Crystal record: Pd3Pt3Si2Ge (Pm)

This crystal was built from PdPtGe (Pm; itself made from Pd2Ge by substitution) by replacing 66.7% of the Ge by Si in an ordered pattern.

The DFT code relaxed the cell in PBEsol, with the DFT code's soft PAW datasets, plane waves to 420 eV, Gaussian smearing of 0.1 eV. A copy was also relaxed with the machine-learned potential PET-OMat-S.

Computing times, on virtual CPUs of a shared Intel Xeon (Granite Rapids) server
Method | k-points | One run
PBEsol | 6×9×6 | 4.6 min on 2 CPUs
r2SCAN | 6×9×6 | 2.6 min on 2 CPUs
PET-OMat-S | n/a | under 1 s on 1 CPU
One run is the wall time to compute the 9-atom cell from scratch, at fixed geometry with those k-points, plus any analysis of its bands, orbitals and charges, which differs between methods.

The density of states is a broadened average over interpolated bands, and can be 20% or more from the value at the Fermi level itself.

The crystal is monoclinic (Pm). Its primitive cell in POSCAR format:
Pd3Pt3Si2Ge
1.0
3.2642 0 5.6051
0 -3.5456 0
3.2636 0 -5.6046
Ge Si Pd Pt
1 2 3 3
Direct
0.6611 0 0.332
0.3346 0 0.6633
0.9974 0.5 0.9998
0.0304 0.5 0.6237
0.5956 0.5 0.9843
0.2612 0 0.9981
0.3827 0.5 0.3966
0.9974 0 0.2632
0.7395 0 0.739

Method | Formation energy (eV/atom) | Volume per atom (Å³) | Bulk modulus (GPa) | Density of states within 0.4 eV of E_F (states/eV per atom)
PBEsol | −0.676 | 14.41 | n/a | 0.20
PET-OMat-S | −0.628 | 15.00 | 182 | n/a

It has no band gap in PBEsol.

At 0 K, PET-OMat-S finds no imaginary vibration in a supercell of 72 atoms. Its PBEsol energy of mixing from PdPtGe and PdPtSi in the P1 structure is −11 meV/atom.